Relaxed structures: NbSiC2

One point defect at a time was put into NbSiC2: C vacancy (3-fold site); Nb-on-Si antisite; Nb vacancy. The perfect cell has 28 atoms. Its lattice was held, and the atoms relaxed.

A neutral C vacancy (3-fold site) in NbSiC2 (R3m), 28-atom cell, relaxed in PBE (GPAW):
{"group": "R3", "cell": {"a": 8.487, "c": 16.689}, "sites": [["C", "3a", 0, 0, 0.5765], ["C", "9b", 0.0366, 0.2289, 0.7299], ["C", "9b", 0.0458, 0.2306, 0.2433], ["C", "9b", 0.1442, 0.7069, 0.063], ["C", "9b", 0.1449, 0.7129, 0.5865], ["Nb", "3a", 0, 0, 0.1729], ["Nb", "9b", 0.0487, 0.2382, 0.8617], ["Nb", "9b", 0.1363, 0.7131, 0.1932], ["Si", "3a", 0, 0, 0.6948], ["Si", "9b", 0.0433, 0.2342, 0.361], ["Si", "9b", 0.1384, 0.7187, 0.7089]]}

A neutral Nb-on-Si antisite in NbSiC2 (R3m), 28-atom cell, relaxed in PBE (GPAW):
{"group": "R3", "cell": {"a": 8.487, "c": 16.689}, "sites": [["C", "3a", 0, 0, 0.2053], ["C", "3a", 0, 0, 0.7217], ["C", "9b", 0.0451, 0.2366, 0.39], ["C", "9b", 0.0528, 0.2617, 0.8744], ["C", "9b", 0.1394, 0.7074, 0.2064], ["C", "9b", 0.1423, 0.7177, 0.7237], ["Nb", "3a", 0, 0, 0.3353], ["Nb", "3a", 0, 0, 0.8476], ["Nb", "9b", 0.0496, 0.2343, 0.0023], ["Nb", "9b", 0.1442, 0.7178, 0.3371], ["Si", "9b", 0.0397, 0.2313, 0.5059], ["Si", "9b", 0.1424, 0.7091, 0.8401]]}
